Computed properties of Fe2CoNi (Imm2)

The starting structure is that of Fe (P6_3/mmc), with 1/4 of the Fe replaced by Ni and 1/4 of the Fe replaced by Co in one ordered arrangement.

How was it computed?
PBE: plane-wave DFT, gave the structure
PET-OMat-S: machine-learned potential, relaxed for itself
r2SCAN: meta-GGA DFT, at the PBE geometry

Computing times, on virtual CPUs of a shared Intel Xeon (Granite Rapids) server
Method | k-points | One run
PBE | 16×16×16 | 64 s on 16 CPUs
r2SCAN | 16×16×16 | 2 min on 8 CPUs
PET-OMat-S | n/a | under 1 s on 1 CPU
One run is the wall time to compute the 4-atom cell from scratch, at fixed geometry with those k-points, plus any analysis of its bands, orbitals and charges, which differs between methods.

The density of states is a broadened average over interpolated bands, and can be 20% or more from the value at the Fermi level itself. The Fermi velocity is from interpolated bands, which at times puts it 10 to 20% too low. Bulk Fe2CoNi was computed with parallel spins. At its relaxed geometry under PBE, the lower of two antiparallel starts ends about 50 meV per magnetic atom higher, and no other order was tried.

Where are the atoms?
data_Fe2CoNi
_symmetry_space_group_name_H-M 'Imm2'
_symmetry_Int_Tables_number 44
_cell_length_a 2.47
_cell_length_b 8.288
_cell_length_c 4.423
_cell_angle_alpha 90
_cell_angle_beta 90
_cell_angle_gamma 90
loop_
_atom_site_label
_atom_site_fract_x
_atom_site_fract_y
_atom_site_fract_z
Fe1 0 0.2524 0.659
Co1 0 0.5 0.3414
Ni1 0 0 0.3407

What does the calculation predict?
Property | PBE | PET-OMat-S | r2SCAN
Formation energy (eV/atom) | 0.049 | 0.041 | n/a
Spin moment per atom (μB) | 1.81 | n/a | 1.99
Volume per atom (Å³) | 11.32 | 11.24 | n/a
Bulk modulus (GPa) | n/a | 146 | n/a
Density of states at E_F (states/eV per atom) | 1.00 | n/a | 0.83
Mean Fermi velocity (10⁵ m/s) | 2.5 | n/a | 2.9

It has no band gap in PBE, and the states at the Fermi level are mainly Fe d and Co d. The force field MEAM disagrees on the bulk modulus, giving 201 GPa.

What is known of its stability?
At 0 K, PET-OMat-S finds no imaginary vibration in a supercell of 64 atoms. In PBE it is unstable against its elements.